Relaxed structures: HfMoN2

One point defect at a time was put into HfMoN2: Hf-on-Mo antisite; H interstitial. The perfect cell has 36 atoms. Its lattice was held, and the atoms relaxed.

A neutral Hf-on-Mo antisite in HfMoN2 (P-6m2), 36-atom cell, relaxed in PBEsol (VASP):
{"group": "R3m", "cell": {"a": 8.785, "c": 17.297}, "sites": [["Hf", "3a", 0, 0, 0.2218], ["Hf", "3a", 0, 0, 0.5549], ["Hf", "3a", 0, 0, 0.7224], ["Hf", "3a", 0, 0, 0.89], ["Hf", "18c", 0.0007, 0.3338, 0.2222], ["Mo", "3a", 0, 0, 0.0556], ["Mo", "3a", 0, 0, 0.3888], ["Mo", "18c", 0.0021, 0.3335, 0.0555], ["N", "9b", 0.2199, 0.4398, 0.3104], ["N", "9b", 0.2199, 0.4398, 0.4675], ["N", "9b", 0.2209, 0.1105, 0.3118], ["N", "9b", 0.2216, 0.1108, 0.1323], ["N", "9b", 0.2217, 0.1108, 0.4658], ["N", "9b", 0.2222, 0.4444, 0.6456]]}

A neutral H interstitial in HfMoN2 (P-6m2), 36-atom cell, relaxed in PBEsol (VASP):
{"group": "R3m", "cell": {"a": 8.785, "c": 17.297}, "sites": [["H", "3a", 0, 0, 0.6675], ["Hf", "9b", 0.2178, 0.4357, 0.3345], ["Hf", "9b", 0.2219, 0.4437, 0.0013], ["Hf", "9b", 0.222, 0.4439, 0.6679], ["Mo", "9b", 0.2221, 0.4443, 0.5011], ["Mo", "9b", 0.2222, 0.4443, 0.1679], ["Mo", "9b", 0.2222, 0.4444, 0.8347], ["N", "9b", 0.1078, 0.5539, 0.2447], ["N", "9b", 0.1079, 0.554, 0.4244], ["N", "9b", 0.1106, 0.2212, 0.9123], ["N", "9b", 0.1107, 0.2213, 0.4234], ["N", "9b", 0.1109, 0.2219, 0.0903], ["N", "9b", 0.111, 0.2221, 0.2456]]}
